Pt2TiCu9 (P4/mmm)

Pt2TiCu9 was modelled from Pt2NiCu9 (P4/mmm; itself made from PtCu3 by substitution) by replacing Ni by Ti.

Method
We optimised the atoms and lattice with plane-wave PBEsol in GPAW, keeping the symmetry. For comparison we relaxed it with the machine-learned potential MACE-MPA-0.

Computing times, on virtual CPUs of a shared server
Method | k-points | One run
PBEsol (GPAW) | 9×9×3 | 1.9 min on 6 CPUs
MACE-MPA-0 | n/a | under 1 s on 1 CPU
One run is the wall time to compute the 12-atom cell from scratch, at fixed geometry with those k-points, plus any analysis of its bands, orbitals and charges, which differs between methods.

The density of states is a broadened average over interpolated bands, and can be 20% or more from the value at the Fermi level itself.

Structure
{"space_group": "P4/mmm (No. 123)", "abc_angstrom": [3.699, 3.699, 10.944], "angles": [90, 90, 90], "sites": [["Ti", "1b", 0, 0, 0.5], ["Cu", "2f", 0, 0.5, 0], ["Cu", "2h", 0.5, 0.5, 0.1658], ["Cu", "4i", 0, 0.5, 0.3341], ["Cu", "1d", 0.5, 0.5, 0.5], ["Pt", "2g", 0, 0, 0.1664]]}

Properties
Formation energy (eV/atom): PBEsol gives −0.081, MACE-MPA-0 gives −0.093
Volume per atom (Å³): PBEsol gives 12.48, MACE-MPA-0 gives 13.02
Bulk modulus (GPa): MACE-MPA-0 gives 143
Density of states within 0.4 eV of E_F (states/eV per atom): PBEsol gives 0.61

It has no band gap in PBEsol, and the states at the Fermi level are mainly Cu d and Ti d.

Stability
At 0 K, MACE-MPA-0 finds no imaginary vibration in a supercell of 48 atoms.